Relaxed structures: Ba4Zn2N2AsP

In Ba4Zn2N2AsP, a fraction x of the P atoms was replaced by Sb. Every composition used one cell of 20 atoms with 2 of these sites, and the atoms and the lattice relaxed.

Ba4Zn2N2AsP (Pm), relaxed in PBEsol (VASP):
{"group": "Pm", "cell": {"a": 7.041, "b": 4.104, "c": 8.999, "beta": 108.2}, "sites": [["As", "1a", 0.3383, 0, 0.6952], ["Ba", "1a", 0.7911, 0, 0.0382], ["Ba", "1a", 0.8154, 0, 0.6174], ["Ba", "1b", 0.1811, 0.5, 0.3778], ["Ba", "1b", 0.2115, 0.5, 0.9647], ["N", "1a", 0.176, 0, 0.1724], ["N", "1b", 0.8276, 0.5, 0.8296], ["P", "1b", 0.6529, 0.5, 0.3024], ["Zn", "1a", 0.4645, 0, 0.2536], ["Zn", "1b", 0.5415, 0.5, 0.7487]]}

Ba8Zn4N4SbAs2P (Cm), relaxed in PBEsol (VASP):
{"group": "Cm", "cell": {"a": 14.244, "b": 8.345, "c": 9.616, "beta": 116.29}, "sites": [["As", "4b", 0.4466, 0.2487, 0.302], ["Ba", "2a", 0.0288, 0, 0.6168], ["Ba", "2a", 0.0293, 0.5, 0.6241], ["Ba", "2a", 0.2457, 0, 0.0373], ["Ba", "2a", 0.2485, 0.5, 0.0376], ["Ba", "4b", 0.0037, 0.2551, 0.9645], ["Ba", "4b", 0.2207, 0.2447, 0.3756], ["N", "2a", 0.1216, 0, 0.1691], ["N", "2a", 0.126, 0.5, 0.1736], ["N", "4b", 0.1262, 0.2487, 0.8299], ["P", "2a", 0.3002, 0, 0.6987], ["Sb", "2a", 0.3066, 0.5, 0.6957], ["Zn", "2a", 0.0182, 0, 0.2461], ["Zn", "2a", 0.0234, 0.5, 0.2529], ["Zn", "4b", 0.2286, 0.2342, 0.7519]]}

Ba8Zn4N4SbAs2P (Cm), relaxed in r2SCAN (VASP):
{"group": "Cm", "cell": {"a": 14.402, "b": 8.423, "c": 9.742, "beta": 115.87}, "sites": [["As", "4b", 0.4454, 0.2488, 0.2997], ["Ba", "2a", 0.0298, 0, 0.6174], ["Ba", "2a", 0.0306, 0.5, 0.6246], ["Ba", "2a", 0.2451, 0, 0.0374], ["Ba", "2a", 0.2476, 0.5, 0.037], ["Ba", "4b", 0.0046, 0.2546, 0.965], ["Ba", "4b", 0.2195, 0.2454, 0.3751], ["N", "2a", 0.1212, 0, 0.171], ["N", "2a", 0.1244, 0.5, 0.1736], ["N", "4b", 0.1273, 0.2485, 0.829], ["P", "2a", 0.3016, 0, 0.7019], ["Sb", "2a", 0.3076, 0.5, 0.6974], ["Zn", "2a", 0.0173, 0, 0.2452], ["Zn", "2a", 0.0214, 0.5, 0.2505], ["Zn", "4b", 0.23, 0.2336, 0.7533]]}

Ba4Zn2N2SbAs (Pm), relaxed in HSE06 (VASP):
{"group": "Pm", "cell": {"a": 7.291, "b": 4.282, "c": 9.297, "beta": 108.65}, "sites": [["As", "1a", 0.3447, 0, 0.702], ["Ba", "1a", 0.7969, 0, 0.0324], ["Ba", "1a", 0.816, 0, 0.6319], ["Ba", "1b", 0.1915, 0.5, 0.3786], ["Ba", "1b", 0.2002, 0.5, 0.9614], ["N", "1a", 0.1692, 0, 0.1685], ["N", "1b", 0.8247, 0.5, 0.8272], ["Sb", "1b", 0.6677, 0.5, 0.3025], ["Zn", "1a", 0.4457, 0, 0.2425], ["Zn", "1b", 0.5434, 0.5, 0.753]]}

Ba4Zn2N2SbAs (Pm), relaxed in PBEsol (VASP):
{"group": "Pm", "cell": {"a": 7.193, "b": 4.241, "c": 9.16, "beta": 108.49}, "sites": [["As", "1a", 0.3443, 0, 0.6994], ["Ba", "1a", 0.7933, 0, 0.0325], ["Ba", "1a", 0.8173, 0, 0.6312], ["Ba", "1b", 0.1921, 0.5, 0.3806], ["Ba", "1b", 0.2033, 0.5, 0.9614], ["N", "1a", 0.1673, 0, 0.1669], ["N", "1b", 0.8257, 0.5, 0.8283], ["Sb", "1b", 0.6681, 0.5, 0.3046], ["Zn", "1a", 0.4455, 0, 0.2435], ["Zn", "1b", 0.5432, 0.5, 0.7516]]}

Ba4Zn2N2SbAs (Pm), relaxed in r2SCAN (VASP):
{"group": "Pm", "cell": {"a": 7.275, "b": 4.282, "c": 9.327, "beta": 108.75}, "sites": [["As", "1a", 0.3441, 0, 0.7019], ["Ba", "1a", 0.795, 0, 0.0321], ["Ba", "1a", 0.8147, 0, 0.6312], ["Ba", "1b", 0.1938, 0.5, 0.38], ["Ba", "1b", 0.202, 0.5, 0.9615], ["N", "1a", 0.1707, 0, 0.1679], ["N", "1b", 0.8226, 0.5, 0.8275], ["Sb", "1b", 0.6682, 0.5, 0.3025], ["Zn", "1a", 0.4471, 0, 0.242], ["Zn", "1b", 0.5418, 0.5, 0.7535]]}
